Relaxed structures: LiAg2Sn

In LiAg2Sn, every Li atom was replaced by Cu or Pd. Each began in the structure of LiAg2Sn, and the atoms and the lattice relaxed within its symmetry.

LiAg2Sn (Fm-3m), relaxed in LDA (GPAW):
{"group": "Fm-3m", "cell": {"a": 6.465}, "sites": [["Ag", "8c", 0.25, 0.25, 0.25], ["Li", "4a", 0, 0, 0], ["Sn", "4b", 0, 0, 0.5]]}

CuAg2Sn (Fm-3m), unstable to distortion according to a learned potential, relaxed in LDA (GPAW):
{"group": "Fm-3m", "cell": {"a": 6.396}, "sites": [["Ag", "8c", 0.25, 0.25, 0.25], ["Cu", "4a", 0, 0, 0], ["Sn", "4b", 0, 0, 0.5]]}

CuAg2Sn (Fm-3m), unstable to distortion according to a learned potential, relaxed in LAK (VASP):
{"group": "Fm-3m", "cell": {"a": 6.734}, "sites": [["Ag", "8c", 0.25, 0.25, 0.25], ["Cu", "4a", 0, 0, 0], ["Sn", "4b", 0, 0, 0.5]]}

PdAg2Sn (Fm-3m), unstable to distortion according to a learned potential, relaxed in LDA (GPAW):
{"group": "Fm-3m", "cell": {"a": 6.449}, "sites": [["Ag", "8c", 0.25, 0.25, 0.25], ["Pd", "4a", 0, 0, 0], ["Sn", "4b", 0, 0, 0.5]]}

PdAg2Sn (Fm-3m), unstable to distortion according to a learned potential, relaxed in LAK (VASP):
{"group": "Fm-3m", "cell": {"a": 6.799}, "sites": [["Ag", "8c", 0.25, 0.25, 0.25], ["Pd", "4a", 0, 0, 0], ["Sn", "4b", 0, 0, 0.5]]}

CuAg2Sn (Fm-3m), held on the lattice of LiAg2Sn, relaxed in PBEsol (VASP):
{"group": "Fm-3m", "cell": {"a": 6.548}, "sites": [["Ag", "8c", 0.25, 0.25, 0.25], ["Cu", "4a", 0, 0, 0], ["Sn", "4b", 0, 0, 0.5]]}

CuAg2Sn (Fm-3m), held on the lattice of LiAg2Sn, relaxed in LDA (GPAW):
{"group": "Fm-3m", "cell": {"a": 6.465}, "sites": [["Ag", "8c", 0.25, 0.25, 0.25], ["Cu", "4a", 0, 0, 0], ["Sn", "4b", 0, 0, 0.5]]}

CuAg2Sn (Fm-3m), held on the lattice of LiAg2Sn, relaxed in LAK (VASP):
{"group": "Fm-3m", "cell": {"a": 6.819}, "sites": [["Ag", "8c", 0.25, 0.25, 0.25], ["Cu", "4a", 0, 0, 0], ["Sn", "4b", 0, 0, 0.5]]}
